Monoclinic SrAg4SnO4 from first principles

SrAg4SnO4 was derived from SrAg4PbO4 (C2; itself made from Cu2PbO2 by substitution) by replacing Pb by Sn.

How was it computed?
PBE: plane-wave DFT (our DFT code), gave the structure
MACE-MPA-0: machine-learned potential, relaxed for itself
r2SCAN+rVV10: meta-GGA DFT (our DFT code), at the PBE geometry

Computing times, on virtual CPUs of a shared Intel Xeon (Granite Rapids) server
Method | k-points | One run
PBE (our DFT code) | 5×5×5 | 68 s on 1 CPU
r2SCAN+rVV10 (our DFT code) | 5×5×5 | 1.8 min on 1 CPU
MACE-MPA-0 | n/a | under 1 s on 1 CPU
One run is the wall time to compute the 10-atom cell from scratch, at fixed geometry with those k-points, plus any analysis of its bands, orbitals and charges, which differs between methods.

In PBE, the valence edge lies off the points of symmetry and was only roughly located, which at times puts the hole mass 10% or more off.

Where are the atoms?
data_SrAg4SnO4
_symmetry_space_group_name_H-M 'C2'
_symmetry_Int_Tables_number 5
_cell_length_a 8.873
_cell_length_b 8.878
_cell_length_c 6.292
_cell_angle_alpha 90
_cell_angle_beta 132.46
_cell_angle_gamma 90
loop_
_atom_site_label
_atom_site_fract_x
_atom_site_fract_y
_atom_site_fract_z
O1 0.2954 0.9345 0.0104
O2 0.3202 0.0582 0.4914
Sr1 0 0.6121 0
Ag1 0.0102 0.001 0.251
Ag2 0.2567 0.2522 0.2451
Sn1 0 0.396 0.5

Sr has 4 O at 2.44 to 2.47 Å; Sn has 4 O at 2.12 to 2.31 Å.

What is known of its stability?
At 0 K, MACE-MPA-0 finds almost no stiffness against one strain.

What does the calculation predict?
Method | Band gap (eV) | Formation energy (eV/atom) | Volume per atom (Å³) | Harmonic-mean hole mass (m_e)
PBE | 1.64 | −0.892 | 18.28 | 1.67
MACE-MPA-0 | n/a | −0.985 | 18.54 | n/a
r2SCAN+rVV10 | 1.88 | n/a | n/a | 1.53

In PBE the gap is indirect; the valence edge is mainly O p and Ag d. Local-orbital PBEsol in the program SIESTA disagrees on the volume per atom, giving 16.18 Å³.